Relaxed structures: Pb3SnTi2O9

In Pb3SnTi2O9, every Ti atom was replaced by Nb, Ru or Hf. Each began in the structure of Pb3SnTi2O9, and the atoms and the lattice relaxed within its symmetry.

Pb3SnHf2O9 (P4/mmm), held on the lattice of Pb3SnTi2O9, relaxed in PBEsol:
{"group": "P4/mmm", "cell": {"a": 3.98, "c": 11.876}, "sites": [["Hf", "2h", 0.5, 0.5, 0.1677], ["O", "1c", 0.5, 0.5, 0], ["O", "2e", 0, 0.5, 0.5], ["O", "2h", 0.5, 0.5, 0.3356], ["O", "4i", 0, 0.5, 0.1669], ["Pb", "1a", 0, 0, 0], ["Pb", "2g", 0, 0, 0.3355], ["Sn", "1d", 0.5, 0.5, 0.5]]}
